Relaxed structures: Ba6PtNi

In Ba6PtNi, one Pt atom in 4 was replaced by Co or Pd. All runs used one cell of 32 atoms, in which the atoms and the lattice relaxed.

Ba6PtNi (P-31c), relaxed in r2SCAN+rVV10:
{"group": "P-31c", "cell": {"a": 7.711, "c": 14.768}, "sites": [["Ba", "12i", 0.0127, 0.3326, 0.6248], ["Ni", "2b", 0, 0, 0], ["Pt", "2d", "1/3", "2/3", 0.75]]}

Co substituting for Pt in Ba6PtNi (P-31c), 1 in 4, relaxed in r2SCAN:
{"group": "P312", "cell": {"a": 7.771, "c": 29.645}, "sites": [["Ba", "6l", 0.0152, 0.3332, 0.437], ["Ba", "6l", 0.0226, 0.3411, 0.9396], ["Ba", "6l", 0.3325, 0.0159, 0.1854], ["Ba", "6l", 0.3333, 0.0154, 0.6885], ["Co", "1c", "1/3", "2/3", 0], ["Ni", "2g", 0, 0, 0.123], ["Ni", "2g", 0, 0, 0.3742], ["Pt", "1d", "1/3", "2/3", 0.5], ["Pt", "2i", "2/3", "1/3", 0.2483]]}

Co substituting for Pt in Ba6PtNi (P-31c), 1 in 4, relaxed in PBEsol:
{"group": "P312", "cell": {"a": 7.565, "c": 28.772}, "sites": [["Ba", "6l", 0.0102, 0.3318, 0.4368], ["Ba", "6l", 0.0186, 0.3408, 0.9398], ["Ba", "6l", 0.3309, 0.0108, 0.1849], ["Ba", "6l", 0.3319, 0.0104, 0.6886], ["Co", "1c", "1/3", "2/3", 0], ["Ni", "2g", 0, 0, 0.1222], ["Ni", "2g", 0, 0, 0.374], ["Pt", "1d", "1/3", "2/3", 0.5], ["Pt", "2i", "2/3", "1/3", 0.248]]}

Co substituting for Pt in Ba6PtNi (P-31c), 1 in 4, relaxed in r2SCAN+rVV10:
{"group": "P312", "cell": {"a": 7.679, "c": 29.392}, "sites": [["Ba", "6l", 0.0119, 0.3325, 0.4369], ["Ba", "6l", 0.0198, 0.3408, 0.9397], ["Ba", "6l", 0.3316, 0.0122, 0.1853], ["Ba", "6l", 0.3325, 0.0119, 0.6886], ["Co", "1c", "1/3", "2/3", 0], ["Ni", "2g", 0, 0, 0.1228], ["Ni", "2g", 0, 0, 0.3742], ["Pt", "1d", "1/3", "2/3", 0.5], ["Pt", "2i", "2/3", "1/3", 0.2482]]}

Pd substituting for Pt in Ba6PtNi (P-31c), 1 in 4, relaxed in r2SCAN:
{"group": "P312", "cell": {"a": 7.807, "c": 29.815}, "sites": [["Ba", "6l", 0.012, 0.329, 0.9366], ["Ba", "6l", 0.0161, 0.3333, 0.4375], ["Ba", "6l", 0.3333, 0.0163, 0.6871], ["Ba", "6l", 0.3341, 0.0163, 0.1878], ["Ni", "2g", 0, 0, 0.1254], ["Ni", "2g", 0, 0, 0.3752], ["Pd", "1c", "1/3", "2/3", 0], ["Pt", "1d", "1/3", "2/3", 0.5], ["Pt", "2i", "2/3", "1/3", 0.2504]]}

Pd substituting for Pt in Ba6PtNi (P-31c), 1 in 4, relaxed in PBEsol:
{"group": "P312", "cell": {"a": 7.608, "c": 28.931}, "sites": [["Ba", "6l", 0.0078, 0.3281, 0.9367], ["Ba", "6l", 0.0114, 0.3319, 0.4373], ["Ba", "6l", 0.3319, 0.0116, 0.6871], ["Ba", "6l", 0.3327, 0.0117, 0.1875], ["Ni", "2g", 0, 0, 0.1251], ["Ni", "2g", 0, 0, 0.3751], ["Pd", "1c", "1/3", "2/3", 0], ["Pt", "1d", "1/3", "2/3", 0.5], ["Pt", "2i", "2/3", "1/3", 0.2502]]}

Pd substituting for Pt in Ba6PtNi (P-31c), 1 in 4, relaxed in r2SCAN+rVV10:
{"group": "P312", "cell": {"a": 7.716, "c": 29.559}, "sites": [["Ba", "6l", 0.009, 0.3286, 0.9366], ["Ba", "6l", 0.0129, 0.3326, 0.4375], ["Ba", "6l", 0.3325, 0.0129, 0.6871], ["Ba", "6l", 0.3334, 0.013, 0.1878], ["Ni", "2g", 0, 0, 0.1254], ["Ni", "2g", 0, 0, 0.3752], ["Pd", "1c", "1/3", "2/3", 0], ["Pt", "1d", "1/3", "2/3", 0.5], ["Pt", "2i", "2/3", "1/3", 0.2504]]}
